Crystal record: AlWCN (P3m1)

The starting structure is that of WN (P6_3mc), with 1/2 of the W replaced by Al and 1/2 of the N replaced by C in one ordered arrangement.

PBE: plane-wave DFT (VASP), gave the structure
PET-OMat-S: machine-learned potential, relaxed for itself

Computing times, on virtual CPUs of a shared server
Method | k-points | One run
PBE (VASP) | 13×13×6 | 50 s on 1 CPU
PET-OMat-S | n/a | under 1 s on 1 CPU
One run is the wall time to compute the 4-atom cell from scratch, at fixed geometry with those k-points, plus any analysis of its bands, orbitals and charges, which differs between methods.

The density of states is a broadened average over interpolated bands, and can be 20% or more from the value at the Fermi level itself. The formation energy's elemental references include diamond-cubic C. The Fermi velocity is from interpolated bands, which at times puts it 10 to 20% too low.

The crystal is trigonal (P3m1). Its primitive cell in fractional coordinates:
a, b, c = 3.125, 3.125, 5.679 Å; α, β, γ = 90°, 90°, 120°
C 0.3333 0.6667 0.4776
N 0.6667 0.3333 0.0115
Al 0.3333 0.6667 0.1178
W 0.6667 0.3333 0.643

At 0 K, PBE finds no imaginary vibration at the zone centre.

Property | PBE | PET-OMat-S
Formation energy (eV/atom) | −0.241 | −0.255
Volume per atom (Å³) | 12.00 | 11.94
Bulk modulus (GPa) | 211 | 208
Density of states at E_F (states/eV per atom) | 0.25 | n/a
Shear modulus (GPa) | 76 | 59
Debye temperature from elasticity (K) | 443 | 392
Highest phonon at Γ (cm⁻¹) | 745 | 724
Mean Fermi velocity (10⁵ m/s) | 3.9 | n/a

It has no band gap in PBE, and the states at the Fermi level are mainly W d.